Relaxed structures: Pd

A uniaxial stress strained pure Pd along [11-20]. Positive strain is tensile. The atoms and the rest of the lattice relaxed, so that the only stress is the imposed one.

Pd (P63/mmc), relaxed in vdW-DF-cx (VASP):
{"group": "P6_3/mmc", "cell": {"a": 2.737, "c": 9.031}, "sites": [["Pd", "2a", 0, 0, 0], ["Pd", "2c", "1/3", "2/3", 0.25]]}

Pd (P63/mmc), relaxed in rMS-RPBEl (VASP):
{"group": "P6_3/mmc", "cell": {"a": 2.743, "c": 9.097}, "sites": [["Pd", "2a", 0, 0, 0], ["Pd", "2c", "1/3", "2/3", 0.25]]}

Pd (P63/mmc), relaxed in HSE12s (our DFT code):
{"group": "P6_3/mmc", "cell": {"a": 2.762, "c": 9.028}, "sites": [["Pd", "2a", 0, 0, 0], ["Pd", "2c", "1/3", "2/3", 0.25]]}

Pd (P63/mmc), -1.6% uniaxial strain along [11-20], relaxed in r2SCAN (our DFT code):
{"group": "Cmcm", "cell": {"a": 2.71, "b": 4.822, "c": 9.122}, "sites": [["Pd", "4a", 0, 0, 0], ["Pd", "4c", 0, 0.3208, 0.25]]}

Pd (P63/mmc), -1.6% uniaxial strain along [11-20], relaxed in LAK (VASP):
{"group": "Cmcm", "cell": {"a": 2.793, "b": 4.985, "c": 9.392}, "sites": [["Pd", "4a", 0, 0, 0], ["Pd", "4c", 0, 0.3174, 0.25]]}

Pd (P63/mmc), -1.6% uniaxial strain along [11-20], relaxed in HSE06 (our DFT code):
{"group": "Cmcm", "cell": {"a": 2.715, "b": 4.967, "c": 8.946}, "sites": [["Pd", "4a", 0, 0, 0], ["Pd", "4c", 0, 0.2933, 0.25]]}

Pd (P63/mmc), -1.6% uniaxial strain along [11-20], relaxed in HSE12s (our DFT code):
{"group": "Cmcm", "cell": {"a": 2.718, "b": 5.0, "c": 8.893}, "sites": [["Pd", "4a", 0, 0, 0], ["Pd", "4c", 0, 0.2884, 0.25]]}

Pd (P63/mmc), -0.8% uniaxial strain along [11-20], relaxed in r2SCAN (our DFT code):
{"group": "Cmcm", "cell": {"a": 2.732, "b": 4.796, "c": 9.113}, "sites": [["Pd", "4a", 0, 0, 0], ["Pd", "4c", 0, 0.3268, 0.25]]}

Pd (P63/mmc), -0.8% uniaxial strain along [11-20], relaxed in PBEsol (our DFT code):
{"group": "Cmcm", "cell": {"a": 2.71, "b": 4.752, "c": 9.035}, "sites": [["Pd", "4a", 0, 0, 0], ["Pd", "4c", 0, 0.3289, 0.25]]}

Pd (P63/mmc), -0.8% uniaxial strain along [11-20], relaxed in vdW-DF-cx (VASP):
{"group": "Cmcm", "cell": {"a": 2.715, "b": 4.762, "c": 9.047}, "sites": [["Pd", "4a", 0, 0, 0], ["Pd", "4c", 0, 0.3288, 0.25]]}

Pd (P63/mmc), -0.8% uniaxial strain along [11-20], relaxed in LAK (VASP):
{"group": "Cmcm", "cell": {"a": 2.815, "b": 4.957, "c": 9.386}, "sites": [["Pd", "4a", 0, 0, 0], ["Pd", "4c", 0, 0.3221, 0.25]]}

Pd (P63/mmc), -0.8% uniaxial strain along [11-20], relaxed in rMS-RPBEl (VASP):
{"group": "Cmcm", "cell": {"a": 2.721, "b": 4.774, "c": 9.111}, "sites": [["Pd", "4a", 0, 0, 0], ["Pd", "4c", 0, 0.3278, 0.25]]}

Pd (P63/mmc), -0.8% uniaxial strain along [11-20], relaxed in HSE06 (our DFT code):
{"group": "Cmcm", "cell": {"a": 2.737, "b": 4.953, "c": 8.923}, "sites": [["Pd", "4a", 0, 0, 0], ["Pd", "4c", 0, 0.2951, 0.25]]}

Pd (P63/mmc), -0.8% uniaxial strain along [11-20], relaxed in HSE12s (our DFT code):
{"group": "Cmcm", "cell": {"a": 2.74, "b": 4.986, "c": 8.875}, "sites": [["Pd", "4a", 0, 0, 0], ["Pd", "4c", 0, 0.2902, 0.25]]}

Pd (P63/mmc), +0.8% uniaxial strain along [11-20], relaxed in r2SCAN (our DFT code):
{"group": "Cmcm", "cell": {"a": 2.776, "b": 4.744, "c": 9.089}, "sites": [["Pd", "4a", 0, 0, 0], ["Pd", "4c", 0, 0.3406, 0.75]]}

Pd (P63/mmc), +0.8% uniaxial strain along [11-20], relaxed in PBEsol (our DFT code):
{"group": "Cmcm", "cell": {"a": 2.754, "b": 4.712, "c": 9.002}, "sites": [["Pd", "4a", 0, 0, 0], ["Pd", "4c", 0, 0.338, 0.75]]}

Pd (P63/mmc), +0.8% uniaxial strain along [11-20], relaxed in vdW-DF-cx (VASP):
{"group": "Cmcm", "cell": {"a": 2.759, "b": 4.72, "c": 9.015}, "sites": [["Pd", "4a", 0, 0, 0], ["Pd", "4c", 0, 0.3381, 0.75]]}

Pd (P63/mmc), +0.8% uniaxial strain along [11-20], relaxed in LAK (VASP):
{"group": "Cmcm", "cell": {"a": 2.861, "b": 4.883, "c": 9.382}, "sites": [["Pd", "4a", 0, 0, 0], ["Pd", "4c", 0, 0.3386, 0.75]]}

Pd (P63/mmc), +0.8% uniaxial strain along [11-20], relaxed in rMS-RPBEl (VASP):
{"group": "Cmcm", "cell": {"a": 2.765, "b": 4.726, "c": 9.083}, "sites": [["Pd", "4a", 0, 0, 0], ["Pd", "4c", 0, 0.3404, 0.75]]}

Pd (P63/mmc), +0.8% uniaxial strain along [11-20], relaxed in HSE06 (our DFT code):
{"group": "Cmcm", "cell": {"a": 2.781, "b": 4.665, "c": 9.141}, "sites": [["Pd", "4a", 0, 0, 0], ["Pd", "4c", 0, 0.3878, 0.75]]}

Pd (P63/mmc), +0.8% uniaxial strain along [11-20], relaxed in HSE12s (our DFT code):
{"group": "Cmcm", "cell": {"a": 2.784, "b": 4.65, "c": 9.136}, "sites": [["Pd", "4a", 0, 0, 0], ["Pd", "4c", 0, 0.3943, 0.75]]}

Pd (P63/mmc), +1.6% uniaxial strain along [11-20], relaxed in r2SCAN (our DFT code):
{"group": "Cmcm", "cell": {"a": 2.798, "b": 4.716, "c": 9.077}, "sites": [["Pd", "4a", 0, 0, 0], ["Pd", "4c", 0, 0.3485, 0.75]]}

Pd (P63/mmc), +1.6% uniaxial strain along [11-20], relaxed in LAK (VASP):
{"group": "Cmcm", "cell": {"a": 2.884, "b": 4.837, "c": 9.383}, "sites": [["Pd", "4a", 0, 0, 0], ["Pd", "4c", 0, 0.3603, 0.75]]}

Pd (P63/mmc), +1.6% uniaxial strain along [11-20], relaxed in rMS-RPBEl (VASP):
{"group": "Cmcm", "cell": {"a": 2.787, "b": 4.7, "c": 9.068}, "sites": [["Pd", "4a", 0, 0, 0], ["Pd", "4c", 0, 0.3483, 0.75]]}

Pd (P63/mmc), +1.6% uniaxial strain along [11-20], relaxed in HSE06 (our DFT code):
{"group": "Cmcm", "cell": {"a": 2.803, "b": 4.65, "c": 9.117}, "sites": [["Pd", "4a", 0, 0, 0], ["Pd", "4c", 0, 0.3899, 0.75]]}

Pd (P63/mmc), +1.6% uniaxial strain along [11-20], relaxed in HSE12s (our DFT code):
{"group": "Cmcm", "cell": {"a": 2.806, "b": 4.635, "c": 9.114}, "sites": [["Pd", "4a", 0, 0, 0], ["Pd", "4c", 0, 0.3956, 0.75]]}

Pd (P63/mmc), +1.6% uniaxial strain along [11-20], other dimensions held, relaxed in r2SCAN (our DFT code):
{"group": "Cmcm", "cell": {"a": 2.798, "b": 4.77, "c": 9.101}, "sites": [["Pd", "4a", 0, 0, 0], ["Pd", "4c", 0, 0.342, 0.75]]}

Pd (P63/mmc), +1.6% uniaxial strain along [11-20], other dimensions held, relaxed in PBEsol (our DFT code):
{"group": "Cmcm", "cell": {"a": 2.776, "b": 4.732, "c": 9.019}, "sites": [["Pd", "4a", 0, 0, 0], ["Pd", "4c", 0, 0.3394, 0.75]]}

Pd (P63/mmc), +1.6% uniaxial strain along [11-20], other dimensions held, relaxed in vdW-DF-cx (VASP):
{"group": "Cmcm", "cell": {"a": 2.781, "b": 4.741, "c": 9.031}, "sites": [["Pd", "4a", 0, 0, 0], ["Pd", "4c", 0, 0.3397, 0.75]]}

Pd (P63/mmc), +1.6% uniaxial strain along [11-20], other dimensions held, relaxed in LAK (VASP):
{"group": "Cmcm", "cell": {"a": 2.884, "b": 4.916, "c": 9.389}, "sites": [["Pd", "4a", 0, 0, 0], ["Pd", "4c", 0, 0.3426, 0.75]]}

Pd (P63/mmc), +1.6% uniaxial strain along [11-20], other dimensions held, relaxed in rMS-RPBEl (VASP):
{"group": "Cmcm", "cell": {"a": 2.787, "b": 4.751, "c": 9.097}, "sites": [["Pd", "4a", 0, 0, 0], ["Pd", "4c", 0, 0.3425, 0.75]]}

Pd (P63/mmc), +1.6% uniaxial strain along [11-20], other dimensions held, relaxed in HSE06 (our DFT code):
{"group": "Cmcm", "cell": {"a": 2.803, "b": 4.778, "c": 9.061}, "sites": [["Pd", "4a", 0, 0, 0], ["Pd", "4c", 0, 0.3881, 0.75]]}

Pd (P63/mmc), +1.6% uniaxial strain along [11-20], other dimensions held, relaxed in HSE12s (our DFT code):
{"group": "Cmcm", "cell": {"a": 2.806, "b": 4.784, "c": 9.027}, "sites": [["Pd", "4a", 0, 0, 0], ["Pd", "4c", 0, 0.3952, 0.75]]}
